Relaxed structures: Ir2Co7Ni

In Ir2Co7Ni at 20 GPa, every Ir atom was replaced by Cu, Rh or Pt. Each began in the structure of Ir2Co7Ni, and the atoms and the lattice relaxed at 20 GPa within its symmetry.

Cu2Co7Ni (P3m1), at 20 GPa, spin-polarized, relaxed in PBEsol (VASP):
{"group": "P3m1", "cell": {"a": 2.401, "c": 19.606}, "sites": [["Co", "1b", "1/3", "2/3", 0.2485], ["Co", "1b", "1/3", "2/3", 0.6479], ["Co", "1b", "1/3", "2/3", 0.8544], ["Co", "1c", "2/3", "1/3", 0.15], ["Co", "1c", "2/3", "1/3", 0.3457], ["Co", "1c", "2/3", "1/3", 0.5521], ["Co", "1c", "2/3", "1/3", 0.9508], ["Cu", "1b", "1/3", "2/3", 0.4488], ["Cu", "1c", "2/3", "1/3", 0.7512], ["Ni", "1b", "1/3", "2/3", 0.0506]]}

Rh2Co7Ni (P3m1), at 20 GPa, spin-polarized, relaxed in PBEsol (VASP):
{"group": "P3m1", "cell": {"a": 2.479, "c": 19.622}, "sites": [["Co", "1b", "1/3", "2/3", 0.245], ["Co", "1b", "1/3", "2/3", 0.6476], ["Co", "1b", "1/3", "2/3", 0.8592], ["Co", "1c", "2/3", "1/3", 0.1489], ["Co", "1c", "2/3", "1/3", 0.3411], ["Co", "1c", "2/3", "1/3", 0.5524], ["Co", "1c", "2/3", "1/3", 0.9543], ["Ni", "1b", "1/3", "2/3", 0.0517], ["Rh", "1b", "1/3", "2/3", 0.4466], ["Rh", "1c", "2/3", "1/3", 0.7533]]}

Pt2Co7Ni (P3m1), at 20 GPa, spin-polarized, relaxed in PBEsol (VASP):
{"group": "P3m1", "cell": {"a": 2.516, "c": 19.76}, "sites": [["Co", "1b", "1/3", "2/3", 0.2426], ["Co", "1b", "1/3", "2/3", 0.6464], ["Co", "1b", "1/3", "2/3", 0.8637], ["Co", "1c", "2/3", "1/3", 0.148], ["Co", "1c", "2/3", "1/3", 0.3366], ["Co", "1c", "2/3", "1/3", 0.5536], ["Co", "1c", "2/3", "1/3", 0.9567], ["Ni", "1b", "1/3", "2/3", 0.0525], ["Pt", "1b", "1/3", "2/3", 0.445], ["Pt", "1c", "2/3", "1/3", 0.755]]}
